Relaxed structures: Ba2LiAuAs2

Biaxial strain was applied to Ba2LiAuAs2 in the (10-10) plane. Positive strain is tensile. The atoms and the rest of the lattice relaxed, so that the only stress is the imposed one.

Ba2LiAuAs2 (P-6m2), relaxed in r2SCAN+rVV10:
{"group": "P-6m2", "cell": {"a": 4.57, "c": 8.933}, "sites": [["As", "1b", 0, 0, 0.5], ["As", "1c", "1/3", "2/3", 0], ["Au", "1d", "1/3", "2/3", 0.5], ["Ba", "2i", "2/3", "1/3", 0.2493], ["Li", "1a", 0, 0, 0]]}

Ba2LiAuAs2 (P-6m2), relaxed in HISS+SOC:
{"group": "P-6m2", "cell": {"a": 4.558, "c": 8.997}, "sites": [["As", "1b", 0, 0, 0.5], ["As", "1c", "1/3", "2/3", 0], ["Au", "1d", "1/3", "2/3", 0.5], ["Ba", "2i", "2/3", "1/3", 0.2487], ["Li", "1a", 0, 0, 0]]}

Ba2LiAuAs2 (P-6m2), -2% biaxial strain in the (10-10) plane, relaxed in r2SCAN:
{"group": "Amm2", "cell": {"a": 8.828, "b": 4.498, "c": 8.042}, "sites": [["As", "2a", 0, 0, 0.6669], ["As", "2b", 0.5, 0, 0.3347], ["Au", "2b", 0.5, 0, 0.6649], ["Ba", "4c", 0.2487, 0, 0.0006], ["Li", "2a", 0, 0, 0.3323]]}

Ba2LiAuAs2 (P-6m2), -2% biaxial strain in the (10-10) plane, relaxed in PBEsol:
{"group": "Amm2", "cell": {"a": 8.668, "b": 4.452, "c": 7.962}, "sites": [["As", "2a", 0, 0, 0.6669], ["As", "2b", 0.5, 0, 0.3345], ["Au", "2b", 0.5, 0, 0.6648], ["Ba", "4c", 0.2487, 0, 0.0005], ["Li", "2a", 0, 0, 0.3328]]}

Ba2LiAuAs2 (P-6m2), -2% biaxial strain in the (10-10) plane, relaxed in r2SCAN+rVV10:
{"group": "Amm2", "cell": {"a": 8.755, "b": 4.478, "c": 8.008}, "sites": [["As", "2a", 0, 0, 0.6671], ["As", "2b", 0.5, 0, 0.3345], ["Au", "2b", 0.5, 0, 0.6647], ["Ba", "4c", 0.2488, 0, 0.0005], ["Li", "2a", 0, 0, 0.3326]]}

Ba2LiAuAs2 (P-6m2), -2% biaxial strain in the (10-10) plane, relaxed in HSE06:
{"group": "Amm2", "cell": {"a": 8.816, "b": 4.491, "c": 8.023}, "sites": [["As", "2a", 0, 0, 0.6668], ["As", "2b", 0.5, 0, 0.3348], ["Au", "2b", 0.5, 0, 0.6653], ["Ba", "4c", 0.2483, 0, 0.0005], ["Li", "2a", 0, 0, 0.3322]]}

Ba2LiAuAs2 (P-6m2), -2% biaxial strain in the (10-10) plane, relaxed in HISS+SOC:
{"group": "Amm2", "cell": {"a": 8.818, "b": 4.467, "c": 7.975}, "sites": [["As", "2a", 0, 0, 0.6667], ["As", "2b", 0.5, 0, 0.3342], ["Au", "2b", 0.5, 0, 0.6658], ["Ba", "4c", 0.2483, 0, 0.0005], ["Li", "2a", 0, 0, 0.3324]]}

Ba2LiAuAs2 (P-6m2), -1% biaxial strain in the (10-10) plane, relaxed in r2SCAN:
{"group": "Amm2", "cell": {"a": 8.918, "b": 4.544, "c": 7.995}, "sites": [["As", "2a", 0, 0, 0.6667], ["As", "2b", 0.5, 0, 0.3341], ["Au", "2b", 0.5, 0, 0.6658], ["Ba", "4c", 0.249, 0, 0.0003], ["Li", "2a", 0, 0, 0.3328]]}

Ba2LiAuAs2 (P-6m2), -1% biaxial strain in the (10-10) plane, relaxed in PBEsol:
{"group": "Amm2", "cell": {"a": 8.757, "b": 4.497, "c": 7.914}, "sites": [["As", "2a", 0, 0, 0.6667], ["As", "2b", 0.5, 0, 0.334], ["Au", "2b", 0.5, 0, 0.6657], ["Ba", "4c", 0.2489, 0, 0.0003], ["Li", "2a", 0, 0, 0.333]]}

Ba2LiAuAs2 (P-6m2), -1% biaxial strain in the (10-10) plane, relaxed in r2SCAN+rVV10:
{"group": "Amm2", "cell": {"a": 8.844, "b": 4.524, "c": 7.961}, "sites": [["As", "2a", 0, 0, 0.6668], ["As", "2b", 0.5, 0, 0.3339], ["Au", "2b", 0.5, 0, 0.6657], ["Ba", "4c", 0.2491, 0, 0.0003], ["Li", "2a", 0, 0, 0.3329]]}

Ba2LiAuAs2 (P-6m2), -1% biaxial strain in the (10-10) plane, relaxed in HSE06:
{"group": "Amm2", "cell": {"a": 8.906, "b": 4.537, "c": 7.979}, "sites": [["As", "2a", 0, 0, 0.6666], ["As", "2b", 0.5, 0, 0.3342], ["Au", "2b", 0.5, 0, 0.6658], ["Ba", "4c", 0.2485, 0, 0.0003], ["Li", "2a", 0, 0, 0.3328]]}

Ba2LiAuAs2 (P-6m2), -1% biaxial strain in the (10-10) plane, relaxed in HISS+SOC:
{"group": "Amm2", "cell": {"a": 8.908, "b": 4.513, "c": 7.934}, "sites": [["As", "2a", 0, 0, 0.6666], ["As", "2b", 0.5, 0, 0.3338], ["Au", "2b", 0.5, 0, 0.6663], ["Ba", "4c", 0.2485, 0, 0.0003], ["Li", "2a", 0, 0, 0.3328]]}

Ba2LiAuAs2 (P-6m2), +1% biaxial strain in the (10-10) plane, relaxed in r2SCAN:
{"group": "Amm2", "cell": {"a": 9.098, "b": 4.636, "c": 7.906}, "sites": [["As", "2a", 0, 0, 0.3331], ["As", "2b", 0.5, 0, 0.6674], ["Au", "2b", 0.5, 0, 0.3325], ["Ba", "4c", 0.2494, 0, 0.0004], ["Li", "2a", 0, 0, 0.6661]]}

Ba2LiAuAs2 (P-6m2), +1% biaxial strain in the (10-10) plane, relaxed in PBEsol:
{"group": "Amm2", "cell": {"a": 8.934, "b": 4.588, "c": 7.823}, "sites": [["As", "2a", 0, 0, 0.3331], ["As", "2b", 0.5, 0, 0.6674], ["Au", "2b", 0.5, 0, 0.3324], ["Ba", "4c", 0.2493, 0, 0.0004], ["Li", "2a", 0, 0, 0.6663]]}

Ba2LiAuAs2 (P-6m2), +1% biaxial strain in the (10-10) plane, relaxed in r2SCAN+rVV10:
{"group": "Amm2", "cell": {"a": 9.023, "b": 4.615, "c": 7.872}, "sites": [["As", "2a", 0, 0, 0.3332], ["As", "2b", 0.5, 0, 0.6673], ["Au", "2b", 0.5, 0, 0.3325], ["Ba", "4c", 0.2495, 0, 0.0004], ["Li", "2a", 0, 0, 0.6662]]}

Ba2LiAuAs2 (P-6m2), +1% biaxial strain in the (10-10) plane, relaxed in HSE06:
{"group": "Amm2", "cell": {"a": 9.086, "b": 4.628, "c": 7.896}, "sites": [["As", "2a", 0, 0, 0.6669], ["As", "2b", 0.5, 0, 0.3323], ["Au", "2b", 0.5, 0, 0.6676], ["Ba", "4c", 0.2488, 0, 0.9997], ["Li", "2a", 0, 0, 0.3339]]}

Ba2LiAuAs2 (P-6m2), +1% biaxial strain in the (10-10) plane, relaxed in HISS+SOC:
{"group": "Amm2", "cell": {"a": 9.088, "b": 4.604, "c": 7.858}, "sites": [["As", "2a", 0, 0, 0.333], ["As", "2b", 0.5, 0, 0.6672], ["Au", "2b", 0.5, 0, 0.3331], ["Ba", "4c", 0.2489, 0, 0.0003], ["Li", "2a", 0, 0, 0.6661]]}

Ba2LiAuAs2 (P-6m2), +2% biaxial strain in the (10-10) plane, relaxed in r2SCAN:
{"group": "Amm2", "cell": {"a": 9.189, "b": 4.681, "c": 7.865}, "sites": [["As", "2a", 0, 0, 0.6674], ["As", "2b", 0.5, 0, 0.3318], ["Au", "2b", 0.5, 0, 0.6681], ["Ba", "4c", 0.2496, 0, 0.9991], ["Li", "2a", 0, 0, 0.3345]]}

Ba2LiAuAs2 (P-6m2), +2% biaxial strain in the (10-10) plane, relaxed in PBEsol:
{"group": "Amm2", "cell": {"a": 9.022, "b": 4.633, "c": 7.779}, "sites": [["As", "2a", 0, 0, 0.3326], ["As", "2b", 0.5, 0, 0.6681], ["Au", "2b", 0.5, 0, 0.3317], ["Ba", "4c", 0.2495, 0, 0.0009], ["Li", "2a", 0, 0, 0.6659]]}

Ba2LiAuAs2 (P-6m2), +2% biaxial strain in the (10-10) plane, relaxed in r2SCAN+rVV10:
{"group": "Amm2", "cell": {"a": 9.112, "b": 4.661, "c": 7.83}, "sites": [["As", "2a", 0, 0, 0.3328], ["As", "2b", 0.5, 0, 0.6679], ["Au", "2b", 0.5, 0, 0.3318], ["Ba", "4c", 0.2497, 0, 0.0008], ["Li", "2a", 0, 0, 0.6658]]}

Ba2LiAuAs2 (P-6m2), +2% biaxial strain in the (10-10) plane, relaxed in HSE06:
{"group": "Amm2", "cell": {"a": 9.176, "b": 4.674, "c": 7.857}, "sites": [["As", "2a", 0, 0, 0.6675], ["As", "2b", 0.5, 0, 0.3313], ["Au", "2b", 0.5, 0, 0.6681], ["Ba", "4c", 0.2488, 0, 0.9993], ["Li", "2a", 0, 0, 0.3346]]}

Ba2LiAuAs2 (P-6m2), +2% biaxial strain in the (10-10) plane, relaxed in HISS+SOC:
{"group": "Amm2", "cell": {"a": 9.178, "b": 4.649, "c": 7.822}, "sites": [["As", "2a", 0, 0, 0.3324], ["As", "2b", 0.5, 0, 0.6679], ["Au", "2b", 0.5, 0, 0.333], ["Ba", "4c", 0.249, 0, 0.0007], ["Li", "2a", 0, 0, 0.6654]]}

Ba2LiAuAs2 (P-6m2), +2% biaxial strain in the (10-10) plane, other dimensions held, relaxed in r2SCAN:
{"group": "Amm2", "cell": {"a": 9.189, "b": 4.681, "c": 7.95}, "sites": [["As", "2a", 0, 0, 0.6672], ["As", "2b", 0.5, 0, 0.3323], ["Au", "2b", 0.5, 0, 0.6675], ["Ba", "4c", 0.2498, 0, 0.9993], ["Li", "2a", 0, 0, 0.3343]]}

Ba2LiAuAs2 (P-6m2), +2% biaxial strain in the (10-10) plane, other dimensions held, relaxed in PBEsol:
{"group": "Amm2", "cell": {"a": 9.022, "b": 4.633, "c": 7.868}, "sites": [["As", "2a", 0, 0, 0.3328], ["As", "2b", 0.5, 0, 0.6676], ["Au", "2b", 0.5, 0, 0.3324], ["Ba", "4c", 0.2498, 0, 0.0006], ["Li", "2a", 0, 0, 0.666]]}

Ba2LiAuAs2 (P-6m2), +2% biaxial strain in the (10-10) plane, other dimensions held, relaxed in r2SCAN+rVV10:
{"group": "Amm2", "cell": {"a": 9.112, "b": 4.661, "c": 7.915}, "sites": [["As", "2a", 0, 0, 0.3329], ["As", "2b", 0.5, 0, 0.6675], ["Au", "2b", 0.5, 0, 0.3325], ["Ba", "4c", 0.2499, 0, 0.0006], ["Li", "2a", 0, 0, 0.6658]]}

Ba2LiAuAs2 (P-6m2), +2% biaxial strain in the (10-10) plane, other dimensions held, relaxed in HSE06:
{"group": "Amm2", "cell": {"a": 9.176, "b": 4.674, "c": 7.937}, "sites": [["As", "2a", 0, 0, 0.6672], ["As", "2b", 0.5, 0, 0.3319], ["Au", "2b", 0.5, 0, 0.6676], ["Ba", "4c", 0.249, 0, 0.9995], ["Li", "2a", 0, 0, 0.3344]]}

Ba2LiAuAs2 (P-6m2), +2% biaxial strain in the (10-10) plane, other dimensions held, relaxed in HISS+SOC:
{"group": "Amm2", "cell": {"a": 9.178, "b": 4.649, "c": 7.895}, "sites": [["As", "2a", 0, 0, 0.3326], ["As", "2b", 0.5, 0, 0.6675], ["Au", "2b", 0.5, 0, 0.3334], ["Ba", "4c", 0.2492, 0, 0.0005], ["Li", "2a", 0, 0, 0.6656]]}
